Relaxed structures: PtAl

In PtAl, every Al atom was replaced by Cu, Ga or Ag. Each began in the structure of PtAl, and the atoms and the lattice relaxed within its symmetry.

PtAl (Pm-3m), relaxed in WC (ABINIT):
{"group": "Pm-3m", "cell": {"a": 3.067}, "sites": [["Al", "1b", 0.5, 0.5, 0.5], ["Pt", "1a", 0, 0, 0]]}

PtAl (Pm-3m), relaxed in mBEEF (VASP):
{"group": "Pm-3m", "cell": {"a": 3.038}, "sites": [["Al", "1b", 0.5, 0.5, 0.5], ["Pt", "1a", 0, 0, 0]]}

PtAl (Pm-3m), relaxed in vdW-DF2 (SIESTA):
{"group": "Pm-3m", "cell": {"a": 3.169}, "sites": [["Al", "1b", 0.5, 0.5, 0.5], ["Pt", "1a", 0, 0, 0]]}

PtCu (Pm-3m), relaxed in mBEEF (VASP):
{"group": "Pm-3m", "cell": {"a": 2.961}, "sites": [["Cu", "1b", 0.5, 0.5, 0.5], ["Pt", "1a", 0, 0, 0]]}

PtCu (Pm-3m), relaxed in vdW-DF2 (SIESTA):
{"group": "Pm-3m", "cell": {"a": 3.125}, "sites": [["Cu", "1b", 0.5, 0.5, 0.5], ["Pt", "1a", 0, 0, 0]]}

PtGa (Pm-3m), relaxed in r2SCAN (VASP):
{"group": "Pm-3m", "cell": {"a": 3.099}, "sites": [["Ga", "1b", 0.5, 0.5, 0.5], ["Pt", "1a", 0, 0, 0]]}

PtGa (Pm-3m), relaxed in PBEsol (Quantum ESPRESSO):
{"group": "Pm-3m", "cell": {"a": 3.084}, "sites": [["Ga", "1b", 0.5, 0.5, 0.5], ["Pt", "1a", 0, 0, 0]]}

PtGa (Pm-3m), relaxed in mBEEF (VASP):
{"group": "Pm-3m", "cell": {"a": 3.07}, "sites": [["Ga", "1b", 0.5, 0.5, 0.5], ["Pt", "1a", 0, 0, 0]]}

PtGa (Pm-3m), relaxed in vdW-DF2 (SIESTA):
{"group": "Pm-3m", "cell": {"a": 3.255}, "sites": [["Ga", "1b", 0.5, 0.5, 0.5], ["Pt", "1a", 0, 0, 0]]}

PtAg (Pm-3m), unstable to distortion according to a learned potential, relaxed in r2SCAN (VASP):
{"group": "Pm-3m", "cell": {"a": 3.193}, "sites": [["Ag", "1b", 0.5, 0.5, 0.5], ["Pt", "1a", 0, 0, 0]]}

PtAg (Pm-3m), unstable to distortion according to a learned potential, relaxed in WC (ABINIT):
{"group": "Pm-3m", "cell": {"a": 3.172}, "sites": [["Ag", "1b", 0.5, 0.5, 0.5], ["Pt", "1a", 0, 0, 0]]}

PtAg (Pm-3m), unstable to distortion according to a learned potential, relaxed in SCAN (VASP):
{"group": "Pm-3m", "cell": {"a": 3.17}, "sites": [["Ag", "1b", 0.5, 0.5, 0.5], ["Pt", "1a", 0, 0, 0]]}

PtAg (Pm-3m), unstable to distortion according to a learned potential, relaxed in mBEEF (VASP):
{"group": "Pm-3m", "cell": {"a": 3.166}, "sites": [["Ag", "1b", 0.5, 0.5, 0.5], ["Pt", "1a", 0, 0, 0]]}

PtAg (Pm-3m), unstable to distortion according to a learned potential, relaxed in vdW-DF2 (SIESTA):
{"group": "Pm-3m", "cell": {"a": 3.335}, "sites": [["Ag", "1b", 0.5, 0.5, 0.5], ["Pt", "1a", 0, 0, 0]]}

PtGa (Pm-3m), held on the lattice of PtAl, relaxed in r2SCAN (VASP):
{"group": "Pm-3m", "cell": {"a": 3.066}, "sites": [["Ga", "1b", 0.5, 0.5, 0.5], ["Pt", "1a", 0, 0, 0]]}

PtGa (Pm-3m), held on the lattice of PtAl, relaxed in PBEsol (Quantum ESPRESSO):
{"group": "Pm-3m", "cell": {"a": 3.059}, "sites": [["Ga", "1b", 0.5, 0.5, 0.5], ["Pt", "1a", 0, 0, 0]]}

PtGa (Pm-3m), held on the lattice of PtAl, relaxed in mBEEF (VASP):
{"group": "Pm-3m", "cell": {"a": 3.038}, "sites": [["Ga", "1b", 0.5, 0.5, 0.5], ["Pt", "1a", 0, 0, 0]]}

PtGa (Pm-3m), held on the lattice of PtAl, relaxed in vdW-DF2 (SIESTA):
{"group": "Pm-3m", "cell": {"a": 3.169}, "sites": [["Ga", "1b", 0.5, 0.5, 0.5], ["Pt", "1a", 0, 0, 0]]}
